RbKSe (Pnma)

RbKSe was modelled from RbKS (Pnma) by replacing S by Se.

Method
Structure relaxed by HSE06 in our DFT code. Relaxed separately: r2SCAN (our DFT code), the machine-learned potential MACE-MPA-0 and mBEEF (VASP).

Computing times, on virtual CPUs of a shared Intel Xeon server
Method | k-points | One run
HSE06 (our DFT code) | 2×3×2 | 2.7 min on 2 CPUs
r2SCAN (our DFT code) | 3×5×3 | 3.6 min on 1 CPU
mBEEF (VASP) | 3×5×3 | not given
r2SCAN+D3(BJ)-ATM (our DFT code) | 3×5×3 | 85 s on 4 CPUs
HSE12s (our DFT code) | 2×3×2 | 2.6 min on 2 CPUs
MACE-MPA-0 | n/a | under 1 s on 1 CPU
One run is the wall time to compute the 12-atom cell from scratch, at fixed geometry with those k-points, plus any analysis of its bands, orbitals and charges, which differs between methods. Semilocal runs correct the energies, forces and stresses of HSE06 (our DFT code) and HSE12s (our DFT code) for a coarse k-mesh, and a single run's time leaves them out.

mBEEF is a meta-GGA that was fitted to molecules, solids and adsorption together. mBEEF typically makes a semiconductor's gap 0.5 eV too narrow. The HSE06 k-mesh is coarse, which can put its gap about 0.05 eV off.

Structure
data_RbKSe
_symmetry_space_group_name_H-M 'Pnma'
_symmetry_Int_Tables_number 62
_cell_length_a 8.597
_cell_length_b 5.172
_cell_length_c 9.879
_cell_angle_alpha 90
_cell_angle_beta 90
_cell_angle_gamma 90
loop_
_atom_site_label
_atom_site_fract_x
_atom_site_fract_y
_atom_site_fract_z
Se1 0.2631 0.25 0.1117
K1 0.1463 0.25 0.4263
Rb1 0.0235 0.25 0.8235

Stability
At 0 K, HSE06 finds no imaginary vibration at the zone centre.

Properties
Property | Method and value
Band gap (eV) | HSE06 gives 2.83, r2SCAN gives 2.53, mBEEF gives 2.81
Formation energy (eV/atom) | HSE06 gives −1.176, r2SCAN gives −1.292, MACE-MPA-0 gives −1.082, mBEEF gives −1.244
Volume per atom (Å³) | HSE06 gives 36.60, r2SCAN gives 36.15, MACE-MPA-0 gives 36.84, mBEEF gives 37.00
Bulk modulus (GPa) | MACE-MPA-0 gives 16
Harmonic-mean electron mass (m_e) | r2SCAN gives 0.288, mBEEF gives 0.319
Harmonic-mean hole mass (m_e) | r2SCAN gives 1.66, mBEEF gives 1.92
Shear modulus (GPa) | MACE-MPA-0 gives 8
Debye temperature from elasticity (K) | MACE-MPA-0 gives 163

In HSE06 the gap is direct.